In4BSb5 (R3m)

In4BSb5 was built from In4GaSb5 (R3m; itself made from InSb by substitution) by replacing Ga by B.

VASP relaxed the cell in PBE, with PBE PAW potentials (B, In_d, Sb), a 520 eV cutoff, Gaussian smearing of 0.1 eV. A copy was also relaxed with the machine-learned potential PET-OMat-S.

Computing times, on virtual CPUs of a shared server
Method | k-points | One run
PBE (VASP) | 8×8×8 | 2.8 min on 8 CPUs
r2SCAN (VASP) | 8×8×8 | 37 min on 8 CPUs
PET-OMat-S | n/a | under 1 s on 1 CPU
One run is the wall time to compute the 10-atom cell from scratch, at fixed geometry with those k-points, plus any analysis of its bands, orbitals and charges, which differs between methods.

The density of states is a broadened average over interpolated bands, and can be 20% or more from the value at the Fermi level itself.

Formation energy (eV/atom): PBE gives 0.153, PET-OMat-S gives 0.158
Volume per atom (Å³): PBE gives 32.86, PET-OMat-S gives 32.78
Bulk modulus (GPa): PET-OMat-S gives 42
Density of states at E_F (states/eV per atom): PBE gives 0.10

It has no band gap in PBE. Local-orbital vdW-DF in the program SIESTA disagrees on the volume per atom, giving 35.25 Å³.

At 0 K, PET-OMat-S finds no imaginary vibration in a supercell of 40 atoms. In PBE it is unstable against its elements.

The crystal is trigonal, R3m (No. 160, hexagonal axes), with a = 4.516 Å, c = 55.814 Å. Its sites are B 3a (0, 0, 0.9986); In 3a (0, 0, 0.6050), 3a (0, 0, 0.2016), 3a (0, 0, 0.7980), 3a (0, 0, 0.3945); Sb 3a (0, 0, 0.9576), 3a (0, 0, 0.5540), 3a (0, 0, 0.1505), 3a (0, 0, 0.7470), 3a (0, 0, 0.3432).